Monoclinic Lu4SeSO12 from first principles

Lu4SeSO12 was derived from La2SO6 (C2/c) by replacing 50% of the S by Se in an ordered pattern, then replacing La by Lu.

Method
The geometry is from PBEsol (VASP, 520 eV cutoff) under symmetry constraints. Single-point runs followed with the hybrid HSE06@PBE (GPAW). Values from the machine-learned potential MACE-MPA-0 follow a separate relaxation.

Computing times, on virtual CPUs of a shared server
Method | k-points | One run
PBEsol (VASP) | 5×5×3 | not given
r2SCAN (VASP) | 5×5×3 | not given
HSE06@PBE (GPAW) | 3×3×2 | 13 min on 6 CPUs
MACE-MPA-0 | n/a | under 1 s on 1 CPU
One run is the wall time to compute the 18-atom cell from scratch, at fixed geometry with those k-points, plus any analysis of its bands, orbitals and charges, which differs between methods.

The HSE06@PBE k-mesh misses a band edge, which was reached by a step of 0.11 eV along the PBEsol bands. The formation energy's elemental references include the S8 molecule.

Structure
The crystal is monoclinic, C2 (No. 5), with a = 13.059 Å, b = 4.174 Å, c = 7.951 Å, β = 108.4°. Its sites are O 4c (0.0976, 0.158, 0.052), 4c (0.3906, 0.324, 0.443), 4c (0.2562, 0.467, 0.630), 4c (0.0007, 0.293, 0.333), 4c (0.2570, 0.521, 0.126), 4c (0.4994, 0.244, 0.151); Se 2b (0, 0.050, 1/2); S 2a (0, 0.956, 0); Lu 4c (0.3262, 0.007, 0.162), 4c (0.1766, 0.483, 0.334).

Properties
Property | Method and value
Band gap (eV) | PBEsol gives 3.24, HSE06@PBE gives 5.55
Formation energy (eV/atom) | PBEsol gives −2.558, MACE-MPA-0 gives −2.683
Volume per atom (Å³) | PBEsol gives 11.42, MACE-MPA-0 gives 11.78
Bulk modulus (GPa) | MACE-MPA-0 gives 141
Harmonic-mean electron mass (m_e) | PBEsol gives 0.814

In PBEsol the gap is indirect; the valence edge is mainly O p.

Stability
At 0 K, MACE-MPA-0 finds no imaginary vibration at the zone centre.